Relaxed structures from a DFT study of Na on Si's site in Si3N4 (P63/m)

They can include metastable forms and reference structures, such as a clean host or a free molecule. Learned potentials proposed many of the starting structures, and made any amorphous part.

A periodic cell (N48NaSi35, charge -2, net moment 1 μB), relaxed in DD-RSH-CAM:
84
Lattice="3.8028 -6.5866 5.8122 -7.6055 0 5.8122 -3.8028 -6.5866 -5.8122" pbc="T T T"
N -2.817 -8.722 -2.185
N -2.4 -4.604 -2.192
Si -4.037 -3.963 -2.158
N -6.275 -6.455 -2.139
N -1.283 -10.959 -1.044
N -8.974 -6.828 -0.751
Si -3.575 -9.31 -0.732
N -5.171 -8.581 -0.718
N -1.447 -6.77 -0.734
Si -6.177 -5.438 -0.74
Si -1.583 -5.043 -0.742
N -1.381 -1.96 -0.739
N -4.754 -4.458 -0.646
Na -0.321 -10.626 0.729
N -7.588 -8.776 0.718
N -2.8 -8.763 0.73
N 0.041 -8.512 0.735
Si -5.998 -8.104 0.73
Si -8.969 -7.726 0.726
Si -1.453 -7.679 0.73
N -6.175 -6.382 0.737
N -2.377 -4.593 0.74
N -3.791 -2.199 0.718
Si -2.209 -1.489 0.721
Si -3.97 -3.921 0.751
Si -2.478 -12.031 2.237
Si -5.444 -11.675 2.185
N -3.878 -11.005 2.153
Si -3.584 -9.311 2.187
N -5.177 -8.565 2.187
N -8.961 -6.826 2.207
N -1.457 -6.774 2.196
Si -6.188 -5.436 2.185
Si 1.431 -5.392 2.195
Si -9.141 -5.084 2.157
Si -1.561 -5.049 2.193
N -7.537 -4.394 2.249
N -4.78 -4.43 2.184
N 0.025 -4.375 2.191
Si -7.381 -2.692 2.185
Si 0.212 -2.654 2.177
N -1.381 -1.973 2.173
N -1.271 -10.989 2.503
N -6.24 -11.228 3.642
Si -7.841 -10.516 3.624
N -0.012 -8.808 3.587
N -2.816 -8.727 3.634
Si -6.001 -8.105 3.643
Si 1.569 -8.124 3.61
Si -8.986 -7.757 3.647
Si -1.39 -7.761 3.624
N -6.16 -6.377 3.645
N 1.319 -6.432 3.578
N -2.423 -4.626 3.635
Si -3.995 -3.919 3.619
N -6.582 -2.171 3.634
N -3.795 -2.224 3.602
Si -2.212 -1.547 3.645
Si -5.164 -1.172 3.625
N -7.589 -8.778 3.708
N -3.733 -10.981 5.015
Si 1.333 -5.438 5.027
Si -5.341 -11.674 5.099
Si -3.581 -9.279 5.079
N -5.151 -8.536 5.09
N -1.424 -6.819 5.083
Si -6.194 -5.397 5.078
Si -1.62 -5.095 5.094
N -7.591 -4.379 5.101
N -4.814 -4.368 5.052
N -0.067 -4.417 5.094
Si -7.395 -2.658 5.083
N -5.98 -11.271 6.535
N -2.778 -8.782 6.539
Si -5.927 -8.014 6.539
Si -1.379 -7.762 6.535
N 1.398 -6.365 6.534
N -6.072 -6.295 6.532
N -2.466 -4.662 6.528
Si -4.006 -3.898 6.506
N -6.59 -2.15 6.535
N -4.797 -4.365 7.929
N -5.149 -8.538 7.991
N -1.423 -6.817 7.982

A periodic cell (N48NaSi35, charge +2, atomic moments summing to 0.7 μB), relaxed in r2SCAN:
84
Lattice="3.8028 -6.5866 5.8122 -7.6055 0 5.8122 -3.8028 -6.5866 -5.8122" pbc="T T T"
Na -3.841 -6.64 -5.082
N -2.77 -8.721 -2.182
Si -5.996 -8.04 -2.173
N -6.189 -6.301 -2.205
N -2.431 -4.573 -2.166
N -4.837 -4.351 -0.806
Si -3.543 -9.178 -0.7
N -5.135 -8.471 -0.719
N -9.072 -6.738 -0.711
N -1.383 -6.743 -0.722
Si -6.247 -5.356 -0.744
Si -1.59 -5.03 -0.706
N -1.383 -1.907 -0.72
N -0.873 -11.08 -0.511
N -0.202 -10.901 0.727
N -2.647 -8.731 0.735
Si -5.981 -8.027 0.729
Si -8.93 -7.722 0.726
Si -1.174 -7.714 0.733
N -6.219 -6.305 0.71
N -2.443 -4.551 0.724
Si -4.048 -3.887 0.696
N -3.868 -2.17 0.699
Si -2.289 -1.557 0.725
N -7.565 -8.732 0.754
N -0.878 -11.086 1.962
Si -2.462 -11.99 2.138
N -7.657 -4.321 2.138
Si -5.373 -11.59 2.169
N -3.773 -10.897 2.177
Si -3.552 -9.168 2.17
N -5.15 -8.476 2.181
N -9.068 -6.737 2.163
N -1.38 -6.74 2.181
Si -6.247 -5.359 2.17
Si 1.398 -5.353 2.198
Si -9.218 -5.007 2.212
Si -1.599 -5.024 2.175
N -4.843 -4.346 2.173
N -0.005 -4.345 2.186
Si 0.219 -2.653 2.187
N -1.356 -1.888 2.163
N -0.025 -8.729 3.546
N -6.214 -11.142 3.627
Si -0.178 -10.441 3.564
Si -6.012 -8.023 3.635
Si 1.575 -8.04 3.624
Si -8.998 -7.68 3.644
Si -1.408 -7.674 3.633
N -6.213 -6.303 3.627
N -2.422 -4.546 3.627
Si -4.012 -3.844 3.631
N -6.63 -2.104 3.61
N -3.797 -2.117 3.637
Si -5.204 -1.104 3.62
Si -7.766 -10.428 3.701
N -7.612 -8.719 3.711
N -2.808 -8.698 3.66
N 1.444 -6.303 3.662
Si -5.41 -11.594 5.062
N -3.848 -10.906 5.118
Si -3.659 -9.172 5.103
N -5.272 -8.512 5.116
N -1.393 -6.725 5.084
Si -6.21 -5.355 5.091
Si 1.343 -5.404 5.129
Si -1.584 -4.997 5.077
N -7.613 -4.341 5.077
N -4.817 -4.325 5.099
N 0.028 -4.315 5.103
Si -7.401 -2.647 5.069
N -6.414 -11.174 6.541
N -2.839 -8.672 6.539
Si -6.198 -8.015 6.537
Si -1.425 -7.678 6.533
N 1.378 -6.39 6.54
N -2.409 -4.554 6.541
N -6.579 -2.123 6.531
N -6.148 -6.275 6.553
Si -3.997 -3.864 6.568
Si -3.664 -9.175 7.969
N -5.281 -8.522 7.961
N -1.401 -6.728 7.991
N -4.807 -4.329 8.067
